Monoclinic Mg3ZnGe4Te12 from first principles

This crystal was built from MgGeTe3 (Pm; itself made from Sb2Se3 by substitution) by replacing 25% of the Mg by Zn in an ordered pattern.

Method
Structure relaxed by PBEsol in the program VASP. Also run on that structure: the hybrid HSE06 (VASP). Relaxed separately: the machine-learned potential PET-OMAD-S.

Computing times, on virtual CPUs of a shared server
Method | k-points | One run
PBEsol (VASP) | 2×5×2 | 3.9 min on 4 CPUs
HSE06 (VASP) | 1×3×1 | 3.6 min on 2 CPUs
PET-OMAD-S | n/a | under 1 s on 1 CPU
One run is the wall time to compute the 20-atom cell from scratch, at fixed geometry with those k-points, plus any analysis of its bands, orbitals and charges, which differs between methods.

Spin-orbit coupling is left out of the properties listed below, though the crystal holds Te.

Structure
The crystal is monoclinic (Pm). Its primitive cell in extended XYZ format, in Å:
20
Lattice="0 9.9355 0.0622 4.2977 0 0 0 0.0819 -13.511" pbc="T T T"
Zn 0 1.08 -1.688
Mg 0 6.68 -13.439
Mg 0 8.49 -6.645
Mg 2.149 1.419 -6.91
Ge 2.149 9.648 -11.612
Ge 2.149 5.136 -4.828
Ge 0 4.822 -8.604
Ge 2.149 3.364 -0.107
Te 0 1.683 -12.654
Te 2.149 8.299 -0.511
Te 2.149 6.681 -7.111
Te 0 3.228 -6.359
Te 2.149 1.616 -3.153
Te 0 8.175 -10.275
Te 0 6.576 -3.614
Te 2.149 3.435 -9.875
Te 0 0.576 -8.703
Te 2.149 9.297 -4.841
Te 2.149 5.546 -11.767
Te 0 4.423 -1.794

Mg has 5 Te at 2.80 to 2.95 Å; Zn has 3 Te at 2.60 to 2.66 Å; Ge has 5 Te at 2.72 to 3.26 Å.

Stability
At 0 K, PET-OMAD-S finds it unstable, with imaginary vibration at the zone centre (down to 25i cm⁻¹).

Properties
Band gap (eV): PBEsol gives 0.00, HSE06 gives 0.30
Formation energy (eV/atom): PBEsol gives −0.204, PET-OMAD-S gives −0.220
Volume per atom (Å³): PBEsol gives 28.85, PET-OMAD-S gives 28.75

It has no band gap in PBEsol.